Relaxed structures: TiVZn4

Films of TiVZn4 with (110) faces were cut to different thicknesses. Each has the bulk's composition, and bare surfaces. The in-plane lattice was held at the bulk's, and all atoms relaxed.

TiVZn4 (P4/mmm), relaxed in PBEsol:
{"group": "P4/mmm", "cell": {"a": 2.717, "c": 11.209}, "sites": [["Ti", "1a", 0, 0, 0], ["V", "1d", 0.5, 0.5, 0.5], ["Zn", "2g", 0, 0, 0.336], ["Zn", "2h", 0.5, 0.5, 0.1744]]}

The (110) surface of TiVZn4 (P4/mmm), 3.8 Å film, spin-polarized, relaxed in PBEsol:
12
Lattice="11.2091 0 0 0 3.8428 0 0 0 14.9214" pbc="T T F"
Zn 3.714 1.921 6.414
Zn 7.495 1.921 6.414
Zn 1.997 0 6.46
Zn 9.212 0 6.46
Ti 0 1.921 6.584
V 5.605 0 6.74
V 5.605 1.921 8.182
Ti 0 0 8.337
Zn 3.714 0 8.507
Zn 7.495 0 8.507
Zn 1.997 1.921 8.461
Zn 9.212 1.921 8.461

The (110) surface of TiVZn4 (P4/mmm), 3.8 Å film, spin-polarized, relaxed in r2SCAN (doubtful):
12
Lattice="11.1566 0 0 0 3.8886 0 0 0 14.9214" pbc="T T F"
Zn 1.997 0 6.442
Zn 9.16 0 6.442
Zn 3.667 1.944 6.38
Zn 7.49 1.944 6.38
Ti 0 1.944 6.583
V 5.578 0 6.767
V 5.578 1.944 8.154
Ti 0 0 8.338
Zn 3.667 0 8.541
Zn 7.49 0 8.541
Zn 1.997 1.944 8.48
Zn 9.16 1.944 8.48

The (110) surface of TiVZn4 (P4/mmm), 5.8 Å film, relaxed in PBEsol:
18
Lattice="11.2091 0 0 0 3.8428 0 0 0 16.8428" pbc="T T F"
Zn 1.951 0 6.401
Zn 9.258 0 6.401
Ti 0 1.921 6.426
Zn 3.703 1.921 6.505
Zn 7.506 1.921 6.505
V 5.605 0 7.023
Ti 0 0 8.421
Zn 3.506 0 8.421
Zn 7.704 0 8.421
Zn 1.821 1.921 8.421
V 5.605 1.921 8.421
Zn 9.388 1.921 8.421
V 5.605 0 9.819
Zn 3.703 1.921 10.338
Zn 7.506 1.921 10.338
Zn 1.951 0 10.442
Zn 9.258 0 10.442
Ti 0 1.921 10.417

The (110) surface of TiVZn4 (P4/mmm), 5.8 Å film, relaxed in r2SCAN:
18
Lattice="11.1566 0 0 0 3.8886 0 0 0 16.8428" pbc="T T F"
Zn 1.959 0 6.381
Zn 9.198 0 6.381
Ti 0 1.944 6.403
Zn 3.671 1.944 6.493
Zn 7.486 1.944 6.493
V 5.578 0 6.993
Ti 0 0 8.421
Zn 3.494 0 8.421
Zn 7.662 0 8.421
Zn 1.819 1.944 8.421
V 5.578 1.944 8.421
Zn 9.338 1.944 8.421
V 5.578 0 9.85
Zn 3.671 1.944 10.35
Zn 7.486 1.944 10.35
Ti 0 1.944 10.439
Zn 1.959 0 10.461
Zn 9.198 0 10.461

The (110) surface of TiVZn4 (P4/mmm), 7.7 Å film, spin-polarized, relaxed in PBEsol:
24
Lattice="11.2091 0 0 0 3.8428 0 0 0 18.7642" pbc="T T F"
Zn 2.022 0 6.436
Zn 9.187 0 6.436
Ti 0 1.921 6.419
Zn 3.74 1.921 6.509
Zn 7.469 1.921 6.509
V 5.605 0 6.784
Ti 0 0 8.29
Zn 1.876 1.921 8.413
V 5.605 1.921 8.398
Zn 9.333 1.921 8.413
Zn 3.695 0 8.482
Zn 7.514 0 8.482
Zn 3.695 1.921 10.282
Zn 7.514 1.921 10.282
Zn 1.876 0 10.351
V 5.605 0 10.366
Zn 9.333 0 10.351
Ti 0 1.921 10.475
V 5.605 1.921 11.981
Ti 0 0 12.346
Zn 3.74 0 12.255
Zn 7.469 0 12.255
Zn 2.022 1.921 12.328
Zn 9.187 1.921 12.328

The (110) surface of TiVZn4 (P4/mmm), 9.6 Å film, spin-polarized, relaxed in PBEsol (doubtful):
30
Lattice="11.2091 0 0 0 3.8428 0 0 0 20.6857" pbc="T T F"
Zn 2.04 0 6.428
Zn 9.169 0 6.428
Ti 0 1.921 6.408
Zn 3.758 1.921 6.506
Zn 7.452 1.921 6.506
V 5.605 0 6.789
Ti 0 0 8.283
Zn 1.899 1.921 8.389
Zn 9.31 1.921 8.389
Zn 3.701 0 8.498
Zn 7.508 0 8.498
V 5.605 1.921 8.464
Zn 1.878 0 10.343
V 5.605 0 10.343
Zn 9.331 0 10.343
Ti 0 1.921 10.343
Zn 3.705 1.921 10.343
Zn 7.504 1.921 10.343
Zn 3.701 0 12.188
Zn 7.508 0 12.188
V 5.605 1.921 12.221
Zn 1.899 1.921 12.297
Zn 9.31 1.921 12.297
Ti 0 0 12.403
V 5.605 0 13.896
Zn 3.758 1.921 14.18
Zn 7.452 1.921 14.18
Zn 2.04 0 14.258
Zn 9.169 0 14.258
Ti 0 1.921 14.277
